Relaxed structures: Hf2ZrSnO8

One point defect at a time was put into Hf2ZrSnO8: O vacancy (3-fold site); Zr-on-Hf antisite; Sn interstitial. The perfect cell has 24 atoms. Its lattice was held, and the atoms relaxed.

Hf2ZrSnO8 (Fmm2), relaxed in r2SCAN (VASP):
{"group": "Fmm2", "cell": {"a": 7.16, "b": 7.16, "c": 10.495}, "sites": [["Hf", "8b", 0.25, 0.25, 0.5], ["O", "8c", 0, 0.2226, 0.9067], ["O", "8c", 0, 0.2374, 0.1527], ["O", "8d", 0.2234, 0, 0.5935], ["O", "8d", 0.2368, 0, 0.3473], ["Sn", "4a", 0, 0, 0.2496], ["Zr", "4a", 0, 0, 0.7501]]}

Hf2ZrSnO8 (started in Fmm2), relaxed in PBEsol (VASP) (doubtful: it relaxed to a cell whose proportions differ from the given one's by over 8%):
{"group": "I-42m", "cell": {"a": 5.053, "c": 10.424}, "sites": [["Hf", "4d", 0, 0.5, 0.25], ["O", "8i", 0.2226, 0.2226, 0.3453], ["O", "8i", 0.2372, 0.2372, 0.0994], ["Sn", "2a", 0, 0, 0], ["Zr", "2b", 0, 0, 0.5]]}

A neutral Zr-on-Hf antisite in Hf2ZrSnO8 (Fmm2), 24-atom cell, relaxed in r2SCAN (VASP):
24
Lattice="0 3.5802 -5.2475 0 -3.5802 -5.2475 -7.1603 0 0" pbc="T T T"
Hf -3.58 0 -10.488
Zr 0 0 -10.494
O -1.8 -0.096 -8.892
O -5.361 0.096 -8.892
O -0.09 -1.78 -6.851
O -7.07 1.78 -6.851
O -3.487 -1.773 -6.849
O -3.674 1.773 -6.849
O -5.373 -0.197 -6.227
O -1.788 0.197 -6.227
Hf 0 0 -5.254
Hf -3.58 0 -5.248
O -3.379 -1.793 -4.269
O -0.195 -1.774 -4.253
O -6.965 1.774 -4.253
O -3.782 1.793 -4.269
O -5.353 -0.095 -3.646
O -1.807 0.095 -3.646
Sn -5.37 -1.787 -2.62
Zr -1.797 -1.791 -2.625
Zr -5.363 1.791 -2.625
Sn -1.79 1.787 -2.62
O -1.806 -0.19 -0.995
O -5.354 0.19 -0.995

A neutral Zr-on-Hf antisite in Hf2ZrSnO8 (Fmm2), 24-atom cell, relaxed in PBEsol (VASP) (doubtful: it relaxed to a cell whose proportions differ from the given one's by over 8%):
24
Lattice="0 3.5728 -5.2121 0 -3.5728 -5.2121 -7.1457 0 0" pbc="T T T"
Hf -3.573 0 -10.418
O -1.803 -0.093 -8.853
O -5.343 0.093 -8.853
Zr -5.354 -1.784 -7.818
Zr -1.792 1.784 -7.818
O -3.479 -1.778 -6.779
O -0.091 -1.769 -6.785
O -7.055 1.769 -6.785
O -3.666 1.778 -6.779
O -5.359 -0.202 -6.204
O -1.787 0.202 -6.204
Hf -3.573 0 -5.212
Hf 0 0 -5.218
O -3.372 -1.786 -4.22
O -0.197 -1.776 -4.209
O -6.948 1.776 -4.209
O -3.774 1.786 -4.22
O -5.351 -0.092 -3.644
O -1.794 0.092 -3.644
Sn -5.358 -1.784 -2.605
Sn -1.788 1.784 -2.605
O -1.797 -0.195 -1.005
O -5.349 0.195 -1.005
Zr 0 0 0.001

A neutral Sn interstitial in Hf2ZrSnO8 (Fmm2), 24-atom cell, relaxed in r2SCAN (VASP):
25
Lattice="0 3.5802 -5.2475 0 -3.5802 -5.2475 -7.1603 0 0" pbc="T T T"
Hf -7.015 0.003 -10.439
Hf -3.725 0.003 -10.439
O -1.79 0.167 -8.994
O -5.37 -0.082 -8.948
Zr -5.37 -1.79 -7.846
Zr -1.79 1.79 -7.734
O -7.078 1.79 -6.802
O -3.662 1.79 -6.802
O -6.911 -1.79 -6.618
O -3.829 -1.79 -6.618
O -5.37 0.1 -6.296
Sn -1.79 -1.79 -6.053
O -1.79 0.388 -6.115
Hf -7.015 -0.003 -5.192
Hf -3.725 -0.003 -5.192
O -7.124 1.79 -4.202
O -3.617 1.79 -4.202
O -6.899 -1.79 -4.123
O -3.841 -1.79 -4.123
O -1.79 -0.167 -3.747
O -5.37 0.082 -3.7
Sn -1.79 1.79 -3.301
Sn -5.37 -1.79 -2.644
O -5.37 -0.1 -1.048
O -1.79 -0.388 -0.868

A neutral Sn interstitial in Hf2ZrSnO8 (Fmm2), 24-atom cell, relaxed in PBEsol (VASP) (doubtful: it relaxed to a cell whose proportions differ from the given one's by over 8%):
25
Lattice="0 3.5728 -5.2121 0 -3.5728 -5.2121 -7.1457 0 0" pbc="T T T"
O -5.359 -0.092 -8.949
O -1.786 0.157 -8.938
Zr -5.359 -1.786 -7.791
Zr -1.786 1.786 -7.694
O -7.063 1.786 -6.714
O -3.655 1.786 -6.714
O -6.907 -1.786 -6.564
O -3.812 -1.786 -6.564
O -5.359 0.084 -6.331
O -1.786 0.386 -6.088
Sn -1.786 -1.786 -5.887
Hf -6.992 0.029 -5.176
Hf -3.726 0.029 -5.176
Hf -6.992 3.544 -5.176
Hf -3.726 3.544 -5.176
O -6.92 -1.786 -4.077
O -3.799 -1.786 -4.077
O -7.114 1.786 -4.14
O -3.604 1.786 -4.14
O -1.786 -0.157 -3.726
O -5.359 0.092 -3.737
Sn -1.786 1.786 -3.188
Sn -5.359 -1.786 -2.641
O -5.359 -0.084 -1.119
O -1.786 -0.386 -0.876
